Relaxed structures: Ag

The amount of Nb in Ag was varied, by putting it in place of one Ag atom in cells of 36, 24 and 16 atoms. In each cell the atoms and the lattice relaxed.

Ag (P63/mmc), relaxed in rev-vdW-DF2 (CP2K) (doubtful: the k-mesh, or the interpolation on it, may be too coarse):
{"group": "P6_3/mmc", "cell": {"a": 2.932, "c": 4.78}, "sites": [["Ag", "2c", "1/3", "2/3", 0.25]]}

Nb substituting for Ag in Ag (P63/mmc), 2.78% Nb, relaxed in r2SCAN (our DFT code) (doubtful: the differences between the cells may be largely numerical noise or rounding):
{"group": "P-6m2", "cell": {"a": 8.716, "c": 9.503}, "sites": [["Ag", "1b", 0, 0, 0.5], ["Ag", "1c", "1/3", "2/3", 0], ["Ag", "1d", "1/3", "2/3", 0.5], ["Ag", "1e", "2/3", "1/3", 0], ["Ag", "1f", "2/3", "1/3", 0.5], ["Ag", "6l", 0.0004, 0.3319, 0], ["Ag", "6m", 0.0005, 0.3346, 0.5], ["Ag", "6n", 0.1106, 0.2213, 0.2505], ["Ag", "6n", 0.1121, 0.556, 0.2497], ["Ag", "6n", 0.4452, 0.2226, 0.25], ["Nb", "1a", 0, 0, 0]]}

Nb substituting for Ag in Ag (P63/mmc), 2.78% Nb, relaxed in PBEsol (our DFT code) (doubtful: the differences between the cells may be largely numerical noise or rounding):
{"group": "P-6m2", "cell": {"a": 8.602, "c": 9.401}, "sites": [["Ag", "1b", 0, 0, 0.5], ["Ag", "1c", "1/3", "2/3", 0], ["Ag", "1d", "1/3", "2/3", 0.5], ["Ag", "1e", "2/3", "1/3", 0], ["Ag", "1f", "2/3", "1/3", 0.5], ["Ag", "6l", 0.0003, 0.3321, 0], ["Ag", "6m", 0.0003, 0.3345, 0.5], ["Ag", "6n", 0.1107, 0.2214, 0.2505], ["Ag", "6n", 0.1119, 0.556, 0.2497], ["Ag", "6n", 0.4451, 0.2225, 0.25], ["Nb", "1a", 0, 0, 0]]}

Nb substituting for Ag in Ag (P63/mmc), 2.78% Nb, relaxed in r2SCAN+rVV10 (our DFT code) (doubtful: the differences between the cells may be largely numerical noise or rounding):
{"group": "P-6m2", "cell": {"a": 8.657, "c": 9.44}, "sites": [["Ag", "1b", 0, 0, 0.5], ["Ag", "1c", "1/3", "2/3", 0], ["Ag", "1d", "1/3", "2/3", 0.5], ["Ag", "1e", "2/3", "1/3", 0], ["Ag", "1f", "2/3", "1/3", 0.5], ["Ag", "6l", 0.0003, 0.3323, 0], ["Ag", "6m", 0.0003, 0.3345, 0.5], ["Ag", "6n", 0.1108, 0.2216, 0.2507], ["Ag", "6n", 0.112, 0.556, 0.2497], ["Ag", "6n", 0.4451, 0.2226, 0.25], ["Nb", "1a", 0, 0, 0]]}

Nb substituting for Ag in Ag (P63/mmc), 2.78% Nb, relaxed in HSE06 (our DFT code) (doubtful: the differences between the cells may be largely numerical noise or rounding):
{"group": "P-6m2", "cell": {"a": 8.784, "c": 9.574}, "sites": [["Ag", "1b", 0, 0, 0.5], ["Ag", "1c", "1/3", "2/3", 0], ["Ag", "1d", "1/3", "2/3", 0.5], ["Ag", "1e", "2/3", "1/3", 0], ["Ag", "1f", "2/3", "1/3", 0.5], ["Ag", "6l", 0.0002, 0.3306, 0], ["Ag", "6m", 0.0006, 0.3347, 0.5], ["Ag", "6n", 0.1103, 0.2206, 0.2498], ["Ag", "6n", 0.1122, 0.5561, 0.2494], ["Ag", "6n", 0.4451, 0.2225, 0.2499], ["Nb", "1a", 0, 0, 0]]}

Nb substituting for Ag in Ag (P63/mmc), 4.17% Nb, relaxed in r2SCAN (our DFT code) (doubtful: the differences between the cells may be largely numerical noise or rounding):
{"group": "R32", "cell": {"a": 10.054, "c": 14.27}, "sites": [["Ag", "6c", 0, 0, 0.3344], ["Ag", "9d", 0, 0.5002, 0], ["Ag", "9e", 0, 0.1667, 0.5], ["Ag", "9e", 0, 0.6661, 0.5], ["Ag", "18f", 0.0012, 0.5005, 0.6688], ["Ag", "18f", 0.0023, 0.167, 0.8334], ["Nb", "3a", 0, 0, 0]]}

Nb substituting for Ag in Ag (P63/mmc), 4.17% Nb, relaxed in PBEsol (our DFT code) (doubtful: the differences between the cells may be largely numerical noise or rounding):
{"group": "R32", "cell": {"a": 9.931, "c": 14.103}, "sites": [["Ag", "6c", 0, 0, 0.3343], ["Ag", "9d", 0, 0.5001, 0], ["Ag", "9e", 0, 0.1667, 0.5], ["Ag", "9e", 0, 0.6663, 0.5], ["Ag", "18f", 0.0009, 0.5004, 0.6686], ["Ag", "18f", 0.0022, 0.1671, 0.8333], ["Nb", "3a", 0, 0, 0]]}

Nb substituting for Ag in Ag (P63/mmc), 4.17% Nb, relaxed in r2SCAN+rVV10 (our DFT code) (doubtful: the differences between the cells may be largely numerical noise or rounding):
{"group": "R32", "cell": {"a": 9.986, "c": 14.177}, "sites": [["Ag", "6c", 0, 0, 0.3344], ["Ag", "9d", 0, 0.5002, 0], ["Ag", "9e", 0, 0.1667, 0.5], ["Ag", "9e", 0, 0.6661, 0.5], ["Ag", "18f", 0.0008, 0.5003, 0.6687], ["Ag", "18f", 0.0022, 0.1671, 0.8332], ["Nb", "3a", 0, 0, 0]]}

Nb substituting for Ag in Ag (P63/mmc), 4.17% Nb, relaxed in HSE06 (our DFT code) (doubtful: the differences between the cells may be largely numerical noise or rounding):
{"group": "R32", "cell": {"a": 10.127, "c": 14.376}, "sites": [["Ag", "6c", 0, 0, 0.3344], ["Ag", "9d", 0, 0.4999, 0], ["Ag", "9e", 0, 0.1667, 0.5], ["Ag", "9e", 0, 0.666, 0.5], ["Ag", "18f", 0.0022, 0.5013, 0.669], ["Ag", "18f", 0.0028, 0.1667, 0.8339], ["Nb", "3a", 0, 0, 0]]}

Nb substituting for Ag in Ag (P63/mmc), 6.25% Nb, relaxed in r2SCAN (our DFT code) (doubtful: the differences between the cells may be largely numerical noise or rounding):
{"group": "Fmm2", "cell": {"a": 9.592, "b": 11.555, "c": 10.025}, "sites": [["Ag", "4a", 0, 0, 0.457], ["Ag", "8b", 0.25, 0.25, 0.2922], ["Ag", "8c", 0, 0.1248, 0.2067], ["Ag", "8c", 0, 0.1255, 0.7096], ["Ag", "8c", 0, 0.2492, 0.9588], ["Ag", "8d", 0.2484, 0, 0.7923], ["Ag", "16e", 0.2499, 0.1246, 0.0411], ["Nb", "4a", 0, 0, 0.9595]]}

Nb substituting for Ag in Ag (P63/mmc), 6.25% Nb, relaxed in PBEsol (our DFT code) (doubtful: the differences between the cells may be largely numerical noise or rounding):
{"group": "Fmm2", "cell": {"a": 9.471, "b": 11.44, "c": 9.892}, "sites": [["Ag", "4a", 0, 0, 0.4573], ["Ag", "8b", 0.25, 0.25, 0.2917], ["Ag", "8c", 0, 0.1251, 0.2072], ["Ag", "8c", 0, 0.1252, 0.7096], ["Ag", "8c", 0, 0.2489, 0.9589], ["Ag", "8d", 0.249, 0, 0.7921], ["Ag", "16e", 0.2497, 0.1247, 0.5409], ["Nb", "4a", 0, 0, 0.9601]]}

Nb substituting for Ag in Ag (P63/mmc), 6.25% Nb, relaxed in r2SCAN+rVV10 (our DFT code) (doubtful: the differences between the cells may be largely numerical noise or rounding):
{"group": "Fmm2", "cell": {"a": 9.525, "b": 11.491, "c": 9.954}, "sites": [["Ag", "4a", 0, 0, 0.4572], ["Ag", "8b", 0.25, 0.25, 0.292], ["Ag", "8c", 0, 0.1251, 0.2072], ["Ag", "8c", 0, 0.1254, 0.7094], ["Ag", "8c", 0, 0.2492, 0.9589], ["Ag", "8d", 0.249, 0, 0.7919], ["Ag", "16e", 0.2497, 0.1248, 0.541], ["Nb", "4a", 0, 0, 0.9599]]}

Nb substituting for Ag in Ag (P63/mmc), 6.25% Nb, relaxed in HSE06 (our DFT code) (doubtful: the differences between the cells may be largely numerical noise or rounding):
{"group": "Fmm2", "cell": {"a": 9.662, "b": 11.609, "c": 10.11}, "sites": [["Ag", "4a", 0, 0, 0.4565], ["Ag", "8b", 0.25, 0.25, 0.2929], ["Ag", "8c", 0, 0.1243, 0.2054], ["Ag", "8c", 0, 0.1256, 0.7101], ["Ag", "8c", 0, 0.2487, 0.9585], ["Ag", "8d", 0.2474, 0, 0.7928], ["Ag", "16e", 0.2489, 0.1243, 0.0413], ["Nb", "4a", 0, 0, 0.9588]]}

Nb substituting for Ag in Ag (P63/mmc), 6.25% Nb, relaxed in rev-vdW-DF2 (CP2K) (doubtful: the differences between the cells may be largely numerical noise or rounding):
{"group": "Fmm2", "cell": {"a": 9.656, "b": 11.666, "c": 10.097}, "sites": [["Ag", "4a", 0, 0, 0.4575], ["Ag", "8b", 0.25, 0.25, 0.2917], ["Ag", "8c", 0, 0.1246, 0.207], ["Ag", "8c", 0, 0.1252, 0.71], ["Ag", "8c", 0, 0.2486, 0.959], ["Ag", "8d", 0.2485, 0, 0.7922], ["Ag", "16e", 0.2498, 0.1245, 0.0408], ["Nb", "4a", 0, 0, 0.9598]]}
